CdHg5Se3Te3 (P3m1)

This crystal was modelled from CdZn5Se3Te3 (P3m1; itself made from ZnTe by substitution) by replacing Zn by Hg.

Method
Our DFT code relaxed the cell in PBEsol, with our DFT code's soft PAW datasets, plane waves to 420 eV, Gaussian smearing of 0.02 eV. That geometry also served for the hybrid HISS+SOC (our DFT code).

Computing times, on virtual CPUs of a shared AMD EPYC server
Method | k-points | One run
PBEsol (our DFT code) | 7×7×1 | 62 s on 1 CPU
r2SCAN (our DFT code) | 7×7×1 | 91 s on 1 CPU
HSE06 (VASP) | 4×4×1 | not given
HISS+SOC (our DFT code) | 4×4×1 | 4.7 min on 8 CPUs
One run is the wall time to compute the 12-atom cell from scratch, at fixed geometry with those k-points, plus any analysis of its bands, orbitals and charges, which differs between methods.

For the thermal conductivity, force constants were fitted to randomly displaced supercells, with k-meshes of their own, for the phonons' Boltzmann equation with three-phonon, four-phonon and isotope scattering. The crystal is perfect, ordered and at its 0 K volume, and conduction and scattering by electrons are left out. With PBEsol, half of about 90 measured crystals came within a fifth and nine in ten within a factor of 1.7, not counting the softest and most anharmonic, for which no value is given. Heat that tunnels between modes is added, by Wigner's formula. Where a gap was too narrow for Born charges, long-range dipole forces are left out, which in tests changed a value by up to about 10%. Where vibrations are sensitive to thermal motion, as here, PBEsol has typically come out a sixth too low. A random alloy can conduct several times less than an ordered one, and tens of times less if its masses differ widely. HISS is a doubly range-separated hybrid on PBE, with exact exchange only at middle range.

Properties
Band gap (eV): PBEsol gives 0.00, HISS+SOC gives 0.13
Formation energy (eV/atom): PBEsol gives −0.196
Volume per atom (Å³): PBEsol gives 31.60
Mean lattice thermal conductivity at 300 K (W/(m K)): PBEsol gives 0.75

It has no band gap in PBEsol. With a new fit of force constants to other supercells, with denser k-meshes, and a denser mesh of phonons, PBEsol gives a mean lattice thermal conductivity at 300 K of 0.84 W/(m K).

Stability
At 0 K, PBEsol finds no imaginary vibration at the zone centre.

Structure
The crystal is trigonal (P3m1). Its primitive cell in fractional coordinates:
a, b, c = 4.465, 4.465, 21.958 Å; α, β, γ = 90°, 90°, 120°
Hg 0.6667 0.3333 0.0078
Hg 0 0 0.1651
Hg 0.6667 0.3333 0.3413
Hg 0 0 0.498
Hg 0.6667 0.3333 0.6564
Se 0.6667 0.3333 0.1285
Se 0.6667 0.3333 0.4622
Se 0 0 0.6197
Cd 0 0 0.8321
Te 0 0 0.2936
Te 0.6667 0.3333 0.7851
Te 0 0 0.96